Relaxed structures: GeSi3

In GeSi3, one Ge atom in 8 was replaced by As, In or Sb. All runs used one cell of 32 atoms, in which the atoms and the lattice relaxed.

As substituting for Ge in GeSi3 (R-3), 1 in 8, relaxed in PBE (GPAW):
{"group": "R3", "cell": {"a": 9.582, "c": 23.307}, "sites": [["As", "3a", 0, 0, 0.1957], ["Ge", "3a", 0, 0, 0.0522], ["Ge", "3a", 0, 0, 0.303], ["Ge", "3a", 0, 0, 0.4464], ["Ge", "3a", 0, 0, 0.5527], ["Ge", "3a", 0, 0, 0.6978], ["Ge", "3a", 0, 0, 0.8041], ["Ge", "3a", 0, 0, 0.9462], ["Si", "9b", 0.0311, 0.761, 0.8177], ["Si", "9b", 0.0322, 0.7633, 0.5676], ["Si", "9b", 0.0323, 0.7628, 0.0675], ["Si", "9b", 0.0337, 0.7624, 0.3176], ["Si", "9b", 0.0934, 0.3926, 0.849], ["Si", "9b", 0.0962, 0.3979, 0.3493], ["Si", "9b", 0.0963, 0.3967, 0.5996], ["Si", "9b", 0.0964, 0.3968, 0.0989]]}

In substituting for Ge in GeSi3 (R-3), 1 in 8, relaxed in PBE (GPAW):
{"group": "R3", "cell": {"a": 9.662, "c": 23.189}, "sites": [["Ge", "3a", 0, 0, 0.0552], ["Ge", "3a", 0, 0, 0.3185], ["Ge", "3a", 0, 0, 0.439], ["Ge", "3a", 0, 0, 0.5502], ["Ge", "3a", 0, 0, 0.6948], ["Ge", "3a", 0, 0, 0.8027], ["Ge", "3a", 0, 0, 0.9479], ["In", "3a", 0, 0, 0.1977], ["Si", "9b", 0.0268, 0.7589, 0.5657], ["Si", "9b", 0.0338, 0.7642, 0.3167], ["Si", "9b", 0.0364, 0.7652, 0.0678], ["Si", "9b", 0.0381, 0.7669, 0.8171], ["Si", "9b", 0.0828, 0.385, 0.8505], ["Si", "9b", 0.0939, 0.3978, 0.0989], ["Si", "9b", 0.0974, 0.3973, 0.3483], ["Si", "9b", 0.1059, 0.3957, 0.5995]]}

Sb substituting for Ge in GeSi3 (R-3), 1 in 8, relaxed in PBE (GPAW):
{"group": "R3", "cell": {"a": 9.64, "c": 23.361}, "sites": [["Ge", "3a", 0, 0, 0.0544], ["Ge", "3a", 0, 0, 0.3093], ["Ge", "3a", 0, 0, 0.4458], ["Ge", "3a", 0, 0, 0.5524], ["Ge", "3a", 0, 0, 0.6968], ["Ge", "3a", 0, 0, 0.8029], ["Ge", "3a", 0, 0, 0.9481], ["Sb", "3a", 0, 0, 0.1949], ["Si", "9b", 0.0282, 0.7606, 0.8173], ["Si", "9b", 0.0284, 0.7602, 0.5676], ["Si", "9b", 0.0333, 0.7623, 0.3183], ["Si", "9b", 0.0334, 0.7631, 0.0681], ["Si", "9b", 0.0822, 0.3768, 0.8478], ["Si", "9b", 0.0963, 0.3988, 0.0976], ["Si", "9b", 0.0972, 0.3981, 0.3485], ["Si", "9b", 0.1021, 0.3963, 0.5998]]}
